Relaxed structures: HgZnC4N4Se4

One point defect at a time was put into HgZnC4N4Se4: N-on-C antisite; N vacancy; N interstitial. The perfect cell has 28 atoms. Its lattice was held, and the atoms relaxed.

HgZnC4N4Se4 (P1), relaxed in HSE06:
28
Lattice="-5.6767 -5.6767 -2.6834 5.6767 -5.6767 -2.6834 0 0 10.7336" pbc="T T T"
C 2.44 -6.339 -2.198
C -2.44 -5.014 -2.197
Se -1.118 -9.477 -1.572
Se 3.801 -6.796 -1.113
Se -3.801 -4.556 -1.113
C -0.663 -8.117 -0.486
C 0.662 -3.237 -0.486
Hg 0 0 -0.001
N -0.398 -7.219 0.193
N 0.395 -4.136 0.19
Zn 0 -5.677 1.342
N 1.542 -6.073 2.491
N -1.54 -5.28 2.494
C 2.44 -6.339 3.169
C -2.44 -5.014 3.17
Se -1.118 -9.477 3.794
Se 1.12 -1.876 3.797
Se 3.801 -6.796 4.254
Se -3.801 -4.556 4.254
C -0.663 -8.117 4.881
C 0.662 -3.237 4.881
Hg 0 0 5.366
N -0.398 -7.219 5.56
N 0.395 -4.136 5.557
Zn 0 -5.677 6.709
N 1.542 -6.073 7.858
N -1.54 -5.28 7.861
Se 1.12 -1.876 9.163

HgZnC4N4Se4 (started in P1), relaxed in PBEsol (doubtful: it relaxed to a cell whose proportions differ from the given one's by over 8%):
{"group": "I-4", "cell": {"a": 11.239, "c": 4.885}, "sites": [["C", "8g", 0.0658, 0.7175, 0.8891], ["Hg", "2a", 0, 0, 0], ["N", "8g", 0.0395, 0.6353, 0.0229], ["Se", "8g", 0.1092, 0.8418, 0.6788], ["Zn", "2c", 0, 0.5, 0.25]]}

HgZnC4N4Se4 (started in P1), relaxed in r2SCAN (doubtful: it relaxed to a cell whose proportions differ from the given one's by over 8%):
{"group": "I-4", "cell": {"a": 11.299, "c": 4.881}, "sites": [["C", "8g", 0.0694, 0.2839, 0.3912], ["Hg", "2b", 0, 0, 0.5], ["N", "8g", 0.0415, 0.3654, 0.5213], ["Se", "8g", 0.1153, 0.1601, 0.1865], ["Zn", "2d", 0, 0.5, 0.75]]}

A neutral N vacancy in HgZnC4N4Se4 (P1), 28-atom cell, spin-polarized, relaxed in HSE06:
27
Lattice="-5.6767 -5.6767 -2.6834 5.6767 -5.6767 -2.6834 0 0 10.7336" pbc="T T T"
N 1.423 -5.979 -2.766
C 2.39 -6.227 -2.18
Se -3.186 -4.744 -1.717
Se -1.057 -9.481 -1.578
Se 3.827 -6.69 -1.194
C -0.641 -8.128 -0.468
C 0.629 -3.283 -0.534
N -0.398 -7.23 0.22
N 0.361 -4.145 0.189
Zn -0.029 -5.671 1.357
N 1.497 -6.025 2.538
N -1.594 -5.288 2.48
Hg 5.631 -5.679 2.738
C 2.387 -6.273 3.232
C -2.478 -5.026 3.178
Se -1.063 -9.357 3.816
Se 1.013 -1.962 3.911
Se 3.738 -6.714 4.335
Se -3.816 -4.57 4.289
C -0.655 -8.07 5.009
C 0.496 -3.279 5.016
N 0.188 -4.148 5.713
N -0.43 -7.212 5.751
Zn -0.266 -5.627 6.956
Hg -5.61 -5.681 7.904
C -1.912 -5.243 8.01
Se 1.094 -1.982 9.051

A neutral N vacancy in HgZnC4N4Se4 (P1), 28-atom cell, spin-polarized, relaxed in PBEsol (doubtful: it relaxed to a cell whose proportions differ from the given one's by over 8%):
27
Lattice="-5.6193 -5.6193 -2.4423 5.6193 -5.6193 -2.4423 0 0 9.7691" pbc="T T T"
N 1.366 -5.956 -2.481
Hg -5.581 -5.608 -2.424
C 2.33 -6.262 -1.891
Se -1.132 -9.467 -1.637
Se -3.163 -4.541 -1.402
Se 3.757 -6.798 -0.927
C -0.685 -8.079 -0.579
C 0.735 -3.206 -0.534
N -0.417 -7.159 0.094
N 0.442 -4.112 0.147
Zn -0.003 -5.646 1.228
N -1.562 -5.228 2.297
N 1.49 -6.059 2.386
Hg 5.59 -5.612 2.46
C 2.418 -6.32 3.049
C -2.469 -4.924 2.97
Se 1.089 -1.877 3.349
Se -1.172 -9.358 3.379
Se -3.838 -4.419 4.024
Se 3.825 -6.775 4.081
C 0.544 -3.197 4.431
C -0.767 -7.987 4.474
N 0.203 -4.076 5.123
N -0.539 -7.076 5.172
Zn -0.298 -5.518 6.34
C -1.862 -5.063 7.415
Se 1.223 -1.838 8.181

A neutral N vacancy in HgZnC4N4Se4 (P1), 28-atom cell, spin-polarized, relaxed in r2SCAN (doubtful: it relaxed to a cell whose proportions differ from the given one's by over 8%):
27
Lattice="-5.6496 -5.6496 -2.4404 5.6496 -5.6496 -2.4404 0 0 9.7616" pbc="T T T"
N 1.361 -5.994 -2.473
C 2.326 -6.327 -1.916
Se -1.167 -9.504 -1.625
Se -3.2 -4.575 -1.345
Se 3.759 -6.906 -0.996
C -0.71 -8.114 -0.584
C 0.773 -3.236 -0.535
N -0.437 -7.196 0.076
N 0.463 -4.138 0.131
Zn -0.003 -5.677 1.215
N -1.561 -5.236 2.293
N 1.493 -6.104 2.38
Hg 5.637 -5.652 2.454
C 2.417 -6.375 3.029
C -2.461 -4.905 2.95
Se -1.234 -9.373 3.408
Se 1.206 -1.918 3.404
Se 3.822 -6.847 4.045
Se -3.828 -4.366 3.979
C -0.806 -8.003 4.488
C 0.588 -3.23 4.453
N 0.202 -4.095 5.126
N -0.565 -7.095 5.173
Zn -0.324 -5.533 6.358
Hg -5.604 -5.626 7.319
C -1.902 -5.082 7.446
Se 1.286 -1.871 8.19

A neutral N interstitial in HgZnC4N4Se4 (P1), 28-atom cell, spin-polarized, relaxed in HSE06:
29
Lattice="-5.6767 -5.6767 -2.6834 5.6767 -5.6767 -2.6834 0 0 10.7336" pbc="T T T"
C 2.599 -6.324 -2.287
C -2.359 -4.913 -2.148
Se -1.22 -9.531 -1.682
Se 4.031 -6.795 -1.313
Se -3.788 -4.48 -1.149
C 1.038 -3.061 -1.088
C -0.798 -8.215 -0.532
N 0.619 -3.637 -0.116
N -0.532 -7.368 0.21
N 0.223 -4.23 0.828
Zn -0.114 -6.042 1.573
N 1.478 -6.453 2.625
Hg 5.611 -5.698 2.584
N -1.652 -5.636 2.716
C 2.433 -6.575 3.266
C -2.551 -5.149 3.255
Se -1.214 -9.291 3.799
Se 1.143 -1.863 3.764
Se -3.926 -4.38 4.113
Se 3.88 -6.819 4.303
C -0.712 -7.998 4.938
C 0.708 -3.216 4.867
N 0.457 -4.102 5.565
N -0.408 -7.144 5.656
Zn 0.08 -5.607 6.772
N 1.654 -6.05 7.839
Hg -5.524 -5.537 7.79
N -1.426 -5.173 7.954
Se 1.323 -1.531 8.772

A neutral N interstitial in HgZnC4N4Se4 (P1), 28-atom cell, spin-polarized, relaxed in PBEsol (doubtful: it relaxed to a cell whose proportions differ from the given one's by over 8%):
29
Lattice="-5.6193 -5.6193 -2.4423 5.6193 -5.6193 -2.4423 0 0 9.7691" pbc="T T T"
N 1.625 -6.066 -2.531
C 2.598 -6.378 -1.962
C -2.368 -4.789 -1.807
Se -1.302 -9.521 -1.702
C 1.193 -3.083 -1.267
Se 4.064 -6.881 -1.05
Se -3.837 -4.359 -0.862
C -0.872 -8.154 -0.612
N 0.715 -3.623 -0.274
N -0.588 -7.274 0.106
N 0.29 -4.206 0.663
Zn -0.146 -5.961 1.43
Hg 5.543 -5.629 2.367
N 1.419 -6.404 2.457
N -1.661 -5.473 2.514
C -2.575 -4.945 3.018
C 2.402 -6.544 3.077
Se 1.258 -1.761 3.325
Se -1.315 -9.291 3.389
Se -3.966 -4.154 3.831
Se 3.876 -6.824 4.065
C 0.781 -3.158 4.359
C -0.786 -7.964 4.471
N 0.498 -4.077 5.024
N -0.461 -7.079 5.165
Zn 0.08 -5.544 6.215
Hg -5.454 -5.536 7.097
N -1.403 -5.051 7.354
Se 1.43 -1.438 7.801

A neutral N interstitial in HgZnC4N4Se4 (P1), 28-atom cell, spin-polarized, relaxed in r2SCAN (doubtful: it relaxed to a cell whose proportions differ from the given one's by over 8%):
29
Lattice="-5.6496 -5.6496 -2.4404 5.6496 -5.6496 -2.4404 0 0 9.7616" pbc="T T T"
N 1.614 -6.125 -2.488
C 2.586 -6.454 -1.941
C -2.368 -4.787 -1.804
Se -1.397 -9.549 -1.655
C 1.211 -3.095 -1.286
Se 4.056 -6.989 -1.069
Se -3.825 -4.321 -0.872
C -0.926 -8.182 -0.595
N 0.72 -3.636 -0.305
N -0.612 -7.304 0.1
N 0.286 -4.241 0.607
Zn -0.145 -5.992 1.429
Hg 5.586 -5.662 2.349
N 1.434 -6.412 2.454
N -1.652 -5.474 2.524
C -2.563 -4.928 2.997
C 2.41 -6.589 3.06
Se -1.362 -9.336 3.427
Se 1.316 -1.809 3.351
Se -3.957 -4.105 3.755
Se 3.883 -6.92 4.022
C 0.815 -3.203 4.367
C -0.799 -8.008 4.484
N 0.519 -4.117 5.02
N -0.452 -7.127 5.159
Se -4.162 -7.088 5.387
Zn 0.08 -5.586 6.221
Hg -5.488 -5.574 7.112
N -1.413 -5.073 7.357
